Monoclinic K2Al2Se3Te from first principles

This crystal was built from Ag2Al2Se3Te (C2) by replacing Ag by K.

Method
We optimised the atoms and lattice with plane-wave r2SCAN in our DFT code, keeping the symmetry. We then ran the hybrid HSE06 (our DFT code) on the result. For comparison we relaxed it with PBEsol (our DFT code).

Computing times, on virtual CPUs of a shared AMD EPYC server
Method | k-points | One run
r2SCAN (our DFT code) | 5×5×4 | 93 s on 1 CPU
PBEsol (our DFT code) | 5×5×4 | 69 s on 1 CPU
r2SCAN+D3(BJ)-ATM (our DFT code) | 5×5×4 | 45 s on 1 CPU
rMGGAC (VASP) | 5×5×4 | not given
HSE06 (our DFT code) | 3×3×3 | 68 s on 1 CPU
DD-r2SCANH (VASP) | 3×3×3 | not given
One run is the wall time to compute the 8-atom cell from scratch, at fixed geometry with those k-points, plus any analysis of its bands, orbitals and charges, which differs between methods. One run of DD-r2SCANH (VASP) leaves out the run for its permittivity.

The cell's proportions changed by 55% as it relaxed. Spin-orbit coupling is left out of the properties listed below, though the crystal holds Te.

Structure
{"space_group": "C2 (No. 5)", "abc_angstrom": [11.473, 7.26, 7.439], "angles": [90, 127.56, 90], "sites": [["Al", "4c", 0.3684, 0.02, 0.609], ["Se", "2b", 0, 0.6746, 0.5], ["Se", "4c", 0.2526, 0.271, 0.6564], ["K", "4c", 0.3609, 0.4943, 0.1212], ["Te", "2a", 0, 0.3492, 0]]}

K has 3 Se at 3.22 to 3.33 and 1 Te at 3.43 Å; Al has 3 Se at 2.39 to 2.40 and 1 Te at 2.63 Å.

Stability
At 0 K, r2SCAN finds no imaginary vibration at the zone centre, though the machine-learned potential SevenNet-0+D3(BJ) finds it unstable, with imaginary vibration in a supercell of 64 atoms (down to 35i cm⁻¹).

Properties
Property | r2SCAN | HSE06 | PBEsol
Band gap (eV) | 3.22 | 3.52 | 2.49
Formation energy (eV/atom) | −1.204 | n/a | −0.986
Volume per atom (Å³) | 30.70 | n/a | 29.98
Mean static permittivity | 8.7 | n/a | 9.6
Bulk modulus (GPa) | n/a | n/a | 25
Harmonic-mean electron mass (m_e) | 0.278 | n/a | 0.247

In r2SCAN the gap is direct; the valence edge is mainly Se p and Te p.